Relaxed structures: NbRu2Al

Superlattices of NbRu2Al and NbRu2Ti were built with (001) interfaces. Each has n planes of Al and then n of Ti, and n was varied. Each stands free: its atoms and lattice relaxed, so the two kinds of layer share one in-plane lattice. The two pure crystals are given unstrained, in the same structure.

NbRu2Al (P4/mmm), relaxed in r2SCAN (VASP):
{"group": "P4/mmm", "cell": {"a": 4.307, "c": 3.138}, "sites": [["Al", "1a", 0, 0, 0], ["Nb", "1c", 0.5, 0.5, 0], ["Ru", "2e", 0, 0.5, 0.5]]}

NbRu2Al (P4/mmm), relaxed in revTPSS (VASP):
{"group": "P4/mmm", "cell": {"a": 4.302, "c": 3.141}, "sites": [["Al", "1a", 0, 0, 0], ["Nb", "1c", 0.5, 0.5, 0], ["Ru", "2e", 0, 0.5, 0.5]]}

Nb2Ru4TiAl (P4/mmm), 1 + 1 superlattice, relaxed in PBEsol (VASP):
{"group": "P4/mmm", "cell": {"a": 4.345, "c": 6.173}, "sites": [["Al", "1b", 0, 0, 0.5], ["Nb", "1c", 0.5, 0.5, 0], ["Nb", "1d", 0.5, 0.5, 0.5], ["Ru", "4i", 0, 0.5, 0.251], ["Ti", "1a", 0, 0, 0]]}

Nb2Ru4TiAl (P4/mmm), 1 + 1 superlattice, relaxed in revTPSS (VASP):
{"group": "P4/mmm", "cell": {"a": 4.365, "c": 6.201}, "sites": [["Al", "1b", 0, 0, 0.5], ["Nb", "1c", 0.5, 0.5, 0], ["Nb", "1d", 0.5, 0.5, 0.5], ["Ru", "4i", 0, 0.5, 0.2509], ["Ti", "1a", 0, 0, 0]]}

Nb2Ru4TiAl (P4/mmm), 2 + 2 superlattice, relaxed in r2SCAN (VASP):
{"group": "P4/mmm", "cell": {"a": 4.365, "c": 12.466}, "sites": [["Al", "2g", 0, 0, 0.3776], ["Nb", "2h", 0.5, 0.5, 0.1245], ["Nb", "2h", 0.5, 0.5, 0.3752], ["Ru", "2e", 0, 0.5, 0.5], ["Ru", "2f", 0, 0.5, 0], ["Ru", "4i", 0, 0.5, 0.2513], ["Ti", "2g", 0, 0, 0.1274]]}

Nb2Ru4TiAl (P4/mmm), 2 + 2 superlattice, relaxed in PBEsol (VASP):
{"group": "P4/mmm", "cell": {"a": 4.336, "c": 12.4}, "sites": [["Al", "2g", 0, 0, 0.3769], ["Nb", "2h", 0.5, 0.5, 0.1245], ["Nb", "2h", 0.5, 0.5, 0.3752], ["Ru", "2e", 0, 0.5, 0.5], ["Ru", "2f", 0, 0.5, 0], ["Ru", "4i", 0, 0.5, 0.2507], ["Ti", "2g", 0, 0, 0.1268]]}

NbRu2Ti (P4/mmm), relaxed in r2SCAN (VASP):
{"group": "P4/mmm", "cell": {"a": 4.409, "c": 3.116}, "sites": [["Nb", "1c", 0.5, 0.5, 0], ["Ru", "2e", 0, 0.5, 0.5], ["Ti", "1a", 0, 0, 0]]}

NbRu2Ti (P4/mmm), relaxed in revTPSS (VASP):
{"group": "P4/mmm", "cell": {"a": 4.394, "c": 3.11}, "sites": [["Nb", "1c", 0.5, 0.5, 0], ["Ru", "2e", 0, 0.5, 0.5], ["Ti", "1a", 0, 0, 0]]}
